Relaxed structures: Ga4TeSe2S

The amount of P in Ga4TeSe2S was varied, by putting it in place of one Se atom (site 2 of 2) in cells of 32 and 16 atoms. In each cell the atoms and the lattice relaxed.

P substituting for Se (site 2 of 2) in Ga4TeSe2S (P3m1), 12.5% P, spin-polarized, relaxed in PBE+D3(BJ) (Quantum ESPRESSO):
{"group": "P3m1", "cell": {"a": 7.638, "c": 15.499}, "sites": [["Ga", "1a", 0, 0, 0.4364], ["Ga", "1a", 0, 0, 0.5944], ["Ga", "1c", "2/3", "1/3", 0.0716], ["Ga", "1c", "2/3", "1/3", 0.9136], ["Ga", "3d", 0.1568, 0.3136, 0.9102], ["Ga", "3d", 0.1661, 0.3323, 0.0691], ["Ga", "3d", 0.5004, 0.0007, 0.4359], ["Ga", "3d", 0.5005, 0.001, 0.5935], ["P", "1a", 0, 0, 0.8409], ["S", "1b", "1/3", "2/3", 0.655], ["S", "3d", 0.3332, 0.1666, 0.6562], ["Se", "1a", 0, 0, 0.1457], ["Se", "3d", 0.0012, 0.5006, 0.1447], ["Se", "3d", 0.0018, 0.5009, 0.8447], ["Te", "1b", "1/3", "2/3", 0.3453], ["Te", "3d", 0.3329, 0.1665, 0.3447]]}

P substituting for Se (site 2 of 2) in Ga4TeSe2S (P3m1), 25% P, relaxed in PBE+D3(BJ) (Quantum ESPRESSO):
16
Lattice="1.9118 -3.3113 0 -3.8236 0 0 0 0 -30.8691" pbc="T T T"
Ga 0 0 -29.6
Se 0 -2.208 -28.456
S -1.912 -1.104 -25.431
Ga 0 -2.208 -24.452
Ga 0 -2.208 -22.01
Te -1.912 -1.104 -20.611
Se 0 -2.208 -17.479
Ga 0 0 -16.308
Ga 0 0 -13.781
P 0 -2.208 -13.128
S -1.912 -1.104 -10.343
Ga 0 -2.208 -9.381
Ga 0 -2.208 -6.935
Te -1.912 -1.104 -5.526
Se 0 -2.208 -2.334
Ga 0 0 -1.179
